Relaxed structures: Au3Ag4Cu2In3

In Au3Ag4Cu2In3, every Cu atom was replaced by Co, Ni, Zn or Pd. Each began in the structure of Au3Ag4Cu2In3, and the atoms and the lattice relaxed within its symmetry.

Au3Ag4Cu2In3 (P3m1), unstable to distortion according to a learned potential, relaxed in r2SCAN:
{"group": "P3m1", "cell": {"a": 3.037, "c": 26.882}, "sites": [["Ag", "1a", 0, 0, 0.0887], ["Ag", "1a", 0, 0, 0.2592], ["Ag", "1a", 0, 0, 0.7405], ["Ag", "1b", "1/3", "2/3", 0.1738], ["Au", "1a", 0, 0, 0.9119], ["Au", "1b", "1/3", "2/3", 0.5003], ["Au", "1b", "1/3", "2/3", 0.8254], ["Cu", "1a", 0, 0, 0.4259], ["Cu", "1a", 0, 0, 0.5747], ["In", "1b", "1/3", "2/3", 0.3484], ["In", "1b", "1/3", "2/3", 0.6522], ["In", "1b", "1/3", "2/3", 0.9989]]}

Au3Ag4Cu2In3 (P3m1), unstable to distortion according to a learned potential, relaxed in HSE06:
{"group": "P3m1", "cell": {"a": 3.057, "c": 27.012}, "sites": [["Ag", "1a", 0, 0, 0.0872], ["Ag", "1a", 0, 0, 0.2583], ["Ag", "1a", 0, 0, 0.742], ["Ag", "1b", "1/3", "2/3", 0.1727], ["Au", "1a", 0, 0, 0.9115], ["Au", "1b", "1/3", "2/3", 0.5008], ["Au", "1b", "1/3", "2/3", 0.8264], ["Cu", "1a", 0, 0, 0.4264], ["Cu", "1a", 0, 0, 0.5753], ["In", "1b", "1/3", "2/3", 0.3476], ["In", "1b", "1/3", "2/3", 0.6538], ["In", "1b", "1/3", "2/3", 0.9979]]}

Au3Ag4Co2In3 (P3m1), spin-polarized, unstable to distortion according to a learned potential, relaxed in PBEsol:
{"group": "P3m1", "cell": {"a": 2.974, "c": 26.675}, "sites": [["Ag", "1a", 0, 0, 0.09], ["Ag", "1a", 0, 0, 0.2609], ["Ag", "1a", 0, 0, 0.7385], ["Ag", "1b", "1/3", "2/3", 0.1753], ["Au", "1a", 0, 0, 0.9113], ["Au", "1b", "1/3", "2/3", 0.5], ["Au", "1b", "1/3", "2/3", 0.8241], ["Co", "1a", 0, 0, 0.4258], ["Co", "1a", 0, 0, 0.5742], ["In", "1b", "1/3", "2/3", 0.3499], ["In", "1b", "1/3", "2/3", 0.65], ["In", "1b", "1/3", "2/3", 0]]}

Au3Ag4Co2In3 (P3m1), spin-polarized, unstable to distortion according to a learned potential, relaxed in HSE06:
{"group": "P3m1", "cell": {"a": 3.048, "c": 27.403}, "sites": [["Ag", "1a", 0, 0, 0.0865], ["Ag", "1a", 0, 0, 0.2558], ["Ag", "1a", 0, 0, 0.7447], ["Ag", "1b", "1/3", "2/3", 0.171], ["Au", "1a", 0, 0, 0.9124], ["Au", "1b", "1/3", "2/3", 0.5007], ["Au", "1b", "1/3", "2/3", 0.8282], ["Co", "1a", 0, 0, 0.4228], ["Co", "1a", 0, 0, 0.5786], ["In", "1b", "1/3", "2/3", 0.3439], ["In", "1b", "1/3", "2/3", 0.6574], ["In", "1b", "1/3", "2/3", 0.998]]}

Au3Ag4Ni2In3 (P3m1), unstable to distortion according to a learned potential, relaxed in PBEsol:
{"group": "P3m1", "cell": {"a": 2.99, "c": 26.423}, "sites": [["Ag", "1a", 0, 0, 0.0904], ["Ag", "1a", 0, 0, 0.2623], ["Ag", "1a", 0, 0, 0.7372], ["Ag", "1b", "1/3", "2/3", 0.1762], ["Au", "1a", 0, 0, 0.9106], ["Au", "1b", "1/3", "2/3", 0.5001], ["Au", "1b", "1/3", "2/3", 0.8231], ["In", "1b", "1/3", "2/3", 0.3521], ["In", "1b", "1/3", "2/3", 0.648], ["In", "1b", "1/3", "2/3", 0.9998], ["Ni", "1a", 0, 0, 0.4256], ["Ni", "1a", 0, 0, 0.5745]]}

Au3Ag4Ni2In3 (P3m1), unstable to distortion according to a learned potential, relaxed in HSE06:
{"group": "P3m1", "cell": {"a": 3.039, "c": 26.689}, "sites": [["Ag", "1a", 0, 0, 0.0896], ["Ag", "1a", 0, 0, 0.2645], ["Ag", "1a", 0, 0, 0.7359], ["Ag", "1b", "1/3", "2/3", 0.177], ["Au", "1a", 0, 0, 0.9099], ["Au", "1b", "1/3", "2/3", 0.5005], ["Au", "1b", "1/3", "2/3", 0.8223], ["In", "1b", "1/3", "2/3", 0.3552], ["In", "1b", "1/3", "2/3", 0.6458], ["In", "1b", "1/3", "2/3", 0.9984], ["Ni", "1a", 0, 0, 0.4261], ["Ni", "1a", 0, 0, 0.5748]]}

Au3Ag4Zn2In3 (P3m1), relaxed in PBEsol:
{"group": "P3m1", "cell": {"a": 3.027, "c": 27.22}, "sites": [["Ag", "1a", 0, 0, 0.086], ["Ag", "1a", 0, 0, 0.2515], ["Ag", "1a", 0, 0, 0.748], ["Ag", "1b", "1/3", "2/3", 0.1687], ["Au", "1a", 0, 0, 0.9144], ["Au", "1b", "1/3", "2/3", 0.5004], ["Au", "1b", "1/3", "2/3", 0.8305], ["In", "1b", "1/3", "2/3", 0.339], ["In", "1b", "1/3", "2/3", 0.6613], ["In", "1b", "1/3", "2/3", 0.9995], ["Zn", "1a", 0, 0, 0.426], ["Zn", "1a", 0, 0, 0.5747]]}

Au3Ag4Zn2In3 (P3m1), relaxed in HSE06:
{"group": "P3m1", "cell": {"a": 3.105, "c": 27.265}, "sites": [["Ag", "1a", 0, 0, 0.0839], ["Ag", "1a", 0, 0, 0.2518], ["Ag", "1a", 0, 0, 0.7491], ["Ag", "1b", "1/3", "2/3", 0.1678], ["Au", "1a", 0, 0, 0.9143], ["Au", "1b", "1/3", "2/3", 0.5008], ["Au", "1b", "1/3", "2/3", 0.8316], ["In", "1b", "1/3", "2/3", 0.3398], ["In", "1b", "1/3", "2/3", 0.6618], ["In", "1b", "1/3", "2/3", 0.9975], ["Zn", "1a", 0, 0, 0.4269], ["Zn", "1a", 0, 0, 0.5747]]}

Au3Ag4Pd2In3 (P3m1), relaxed in PBEsol:
{"group": "P3m1", "cell": {"a": 3.004, "c": 27.159}, "sites": [["Ag", "1a", 0, 0, 0.0877], ["Ag", "1a", 0, 0, 0.2542], ["Ag", "1a", 0, 0, 0.7454], ["Ag", "1b", "1/3", "2/3", 0.1707], ["Au", "1a", 0, 0, 0.9131], ["Au", "1b", "1/3", "2/3", 0.5002], ["Au", "1b", "1/3", "2/3", 0.8285], ["In", "1b", "1/3", "2/3", 0.3417], ["In", "1b", "1/3", "2/3", 0.6586], ["In", "1b", "1/3", "2/3", 0.9997], ["Pd", "1a", 0, 0, 0.4189], ["Pd", "1a", 0, 0, 0.5814]]}

Au3Ag4Pd2In3 (P3m1), relaxed in HSE06:
{"group": "P3m1", "cell": {"a": 3.074, "c": 27.197}, "sites": [["Ag", "1a", 0, 0, 0.0861], ["Ag", "1a", 0, 0, 0.2561], ["Ag", "1a", 0, 0, 0.7445], ["Ag", "1b", "1/3", "2/3", 0.1711], ["Au", "1a", 0, 0, 0.9128], ["Au", "1b", "1/3", "2/3", 0.5006], ["Au", "1b", "1/3", "2/3", 0.8282], ["In", "1b", "1/3", "2/3", 0.3442], ["In", "1b", "1/3", "2/3", 0.657], ["In", "1b", "1/3", "2/3", 0.998], ["Pd", "1a", 0, 0, 0.4195], ["Pd", "1a", 0, 0, 0.5818]]}
